Relaxed structures: Cu2Al3

Films of Cu2Al3 with (11-20) faces were cut to different thicknesses. Each has the bulk's composition, and bare surfaces. The in-plane lattice was held at the bulk's, and all atoms relaxed.

Cu2Al3 (P-3m1), relaxed in r2SCAN+D4:
{"group": "P-3m1", "cell": {"a": 4.084, "c": 4.973}, "sites": [["Al", "1a", 0, 0, 0], ["Al", "2d", "1/3", "2/3", 0.6497], ["Cu", "2d", "1/3", "2/3", 0.1595]]}

The (11-20) surface of Cu2Al3 (P-3m1), 4.1 Å film, relaxed in r2SCAN:
10
Lattice="4.992 0 0 0 7.102 0 0 0 15.0483" pbc="T T F"
Al 0 3.551 6.388
Cu 4.273 1.139 6.506
Cu 0.719 5.963 6.506
Al 1.756 1.166 6.578
Al 3.236 5.936 6.578
Cu 0.719 2.412 8.542
Al 3.236 2.385 8.47
Al 1.756 4.717 8.47
Cu 4.273 4.69 8.542
Al 0 0 8.66

The (11-20) surface of Cu2Al3 (P-3m1), 4.1 Å film, relaxed in PBEsol:
10
Lattice="4.9833 0 0 0 7.0956 0 0 0 15.0483" pbc="T T F"
Al 0 3.548 6.377
Cu 4.271 1.131 6.511
Cu 0.712 5.964 6.511
Al 1.759 1.172 6.566
Al 3.224 5.924 6.566
Cu 0.712 2.416 8.537
Al 3.224 2.376 8.482
Al 1.759 4.72 8.482
Cu 4.271 4.679 8.537
Al 0 0 8.671

The (11-20) surface of Cu2Al3 (P-3m1), 4.1 Å film, relaxed in r2SCAN+D4:
10
Lattice="4.9727 0 0 0 7.0747 0 0 0 15.0483" pbc="T T F"
Al 0 3.537 6.389
Cu 4.257 1.134 6.503
Cu 0.716 5.941 6.503
Al 1.751 1.167 6.572
Al 3.222 5.907 6.572
Cu 0.716 2.404 8.545
Al 3.222 2.37 8.476
Al 1.751 4.705 8.476
Cu 4.257 4.671 8.545
Al 0 0 8.659

The (11-20) surface of Cu2Al3 (P-3m1), 6.1 Å film, relaxed in r2SCAN:
15
Lattice="4.992 0 0 0 7.102 0 0 0 17.0965" pbc="T T F"
Al 0 3.551 6.313
Al 1.758 1.18 6.483
Cu 4.269 1.17 6.511
Cu 0.723 5.932 6.511
Al 3.234 5.922 6.483
Al 0 0 8.548
Cu 0.728 2.431 8.548
Al 3.219 2.356 8.548
Al 1.773 4.746 8.548
Cu 4.264 4.671 8.548
Al 1.758 1.18 10.613
Cu 4.269 1.17 10.585
Cu 0.723 5.932 10.585
Al 3.234 5.922 10.613
Al 0 3.551 10.784

The (11-20) surface of Cu2Al3 (P-3m1), 6.1 Å film, relaxed in PBEsol:
15
Lattice="4.9833 0 0 0 7.0956 0 0 0 17.0965" pbc="T T F"
Al 0 3.548 6.306
Al 1.761 1.184 6.481
Cu 4.267 1.164 6.509
Cu 0.716 5.932 6.509
Al 3.223 5.912 6.481
Al 0 0 8.548
Cu 0.718 2.432 8.548
Al 3.209 2.351 8.548
Al 1.774 4.744 8.548
Cu 4.265 4.664 8.548
Al 1.761 1.184 10.615
Cu 4.267 1.164 10.587
Cu 0.716 5.932 10.587
Al 3.223 5.912 10.615
Al 0 3.548 10.79

The (11-20) surface of Cu2Al3 (P-3m1), 6.1 Å film, relaxed in r2SCAN+D4:
15
Lattice="4.9727 0 0 0 7.0747 0 0 0 17.0965" pbc="T T F"
Al 0 3.537 6.314
Al 1.753 1.18 6.482
Cu 4.253 1.164 6.512
Cu 0.72 5.911 6.512
Al 3.22 5.894 6.482
Al 0 0 8.548
Al 3.206 2.346 8.548
Cu 0.725 2.422 8.548
Al 1.767 4.729 8.548
Cu 4.247 4.653 8.548
Al 1.753 1.18 10.615
Cu 4.253 1.164 10.584
Cu 0.72 5.911 10.584
Al 3.22 5.894 10.615
Al 0 3.537 10.782

The (11-20) surface of Cu2Al3 (P-3m1), 8.2 Å film, relaxed in r2SCAN:
20
Lattice="4.992 0 0 0 7.102 0 0 0 19.1448" pbc="T T F"
Al 0 3.551 6.314
Al 1.747 1.177 6.44
Al 3.245 5.925 6.44
Cu 4.259 1.175 6.487
Cu 0.733 5.927 6.487
Al 0 0 8.508
Al 3.224 2.35 8.495
Al 1.768 4.752 8.495
Cu 0.748 2.404 8.563
Cu 4.244 4.698 8.563
Cu 4.244 1.147 10.582
Al 1.768 1.201 10.65
Al 0 3.551 10.637
Al 3.224 5.901 10.65
Cu 0.748 5.955 10.582
Cu 0.733 2.376 12.658
Al 3.245 2.374 12.705
Al 1.747 4.728 12.705
Cu 4.259 4.726 12.658
Al 0 0 12.831

The (11-20) surface of Cu2Al3 (P-3m1), 8.2 Å film, relaxed in PBEsol:
20
Lattice="4.9833 0 0 0 7.0956 0 0 0 19.1448" pbc="T T F"
Al 0 3.548 6.303
Al 1.751 1.181 6.437
Al 3.233 5.915 6.437
Cu 4.257 1.169 6.49
Cu 0.726 5.927 6.49
Al 0 0 8.512
Al 3.213 2.345 8.5
Al 1.77 4.751 8.5
Cu 0.737 2.406 8.557
Cu 4.246 4.69 8.557
Cu 4.246 1.142 10.588
Al 1.77 1.203 10.645
Al 0 3.548 10.632
Al 3.213 5.892 10.645
Cu 0.737 5.954 10.588
Cu 0.726 2.379 12.655
Al 3.233 2.367 12.708
Al 1.751 4.729 12.708
Cu 4.257 4.717 12.655
Al 0 0 12.842

The (11-20) surface of Cu2Al3 (P-3m1), 8.2 Å film, relaxed in r2SCAN+D4:
20
Lattice="4.9727 0 0 0 7.0747 0 0 0 19.1448" pbc="T T F"
Al 0 3.537 6.318
Al 1.743 1.178 6.443
Al 3.23 5.897 6.443
Cu 4.243 1.169 6.492
Cu 0.73 5.906 6.492
Al 0 0 8.51
Al 3.21 2.339 8.499
Al 1.762 4.735 8.499
Cu 0.744 2.396 8.565
Cu 4.229 4.679 8.565
Cu 4.229 1.142 10.579
Al 1.762 1.198 10.646
Al 0 3.537 10.635
Cu 0.744 5.933 10.579
Al 3.21 5.877 10.646
Cu 0.73 2.368 12.653
Al 3.23 2.359 12.702
Al 1.743 4.715 12.702
Cu 4.243 4.706 12.653
Al 0 0 12.827
